Relaxed structures: TiRu2Al

In TiRu2Al, one Ru atom in 16 was replaced by Li or Pt. All runs used one cell of 32 atoms, in which the atoms and the lattice relaxed.

Li substituting for Ru in TiRu2Al (Fm-3m), 1 in 16, relaxed in PBEsol (Quantum ESPRESSO):
{"group": "F-43m", "cell": {"a": 12.055}, "sites": [["Al", "16e", 0.1244, 0.1244, 0.6244], ["Al", "16e", 0.1259, 0.1259, 0.1259], ["Li", "4a", 0, 0, 0], ["Ru", "4b", 0, 0, 0.5], ["Ru", "4c", 0.25, 0.25, 0.25], ["Ru", "4d", 0.25, 0.25, 0.75], ["Ru", "24f", 0, 0, 0.2484], ["Ru", "24g", 0.0001, 0.25, 0.75], ["Ti", "16e", 0.1253, 0.1253, 0.3747], ["Ti", "16e", 0.1276, 0.1276, 0.8724]]}

Pt substituting for Ru in TiRu2Al (Fm-3m), 1 in 16, relaxed in PBEsol (Quantum ESPRESSO):
{"group": "F-43m", "cell": {"a": 12.059}, "sites": [["Al", "16e", 0.1242, 0.1242, 0.6242], ["Al", "16e", 0.1262, 0.1262, 0.1262], ["Pt", "4a", 0, 0, 0], ["Ru", "4b", 0, 0, 0.5], ["Ru", "4c", 0.25, 0.25, 0.25], ["Ru", "4d", 0.25, 0.25, 0.75], ["Ru", "24f", 0, 0, 0.2491], ["Ru", "24g", 0.0002, 0.25, 0.75], ["Ti", "16e", 0.1249, 0.1249, 0.3751], ["Ti", "16e", 0.1276, 0.1276, 0.8724]]}
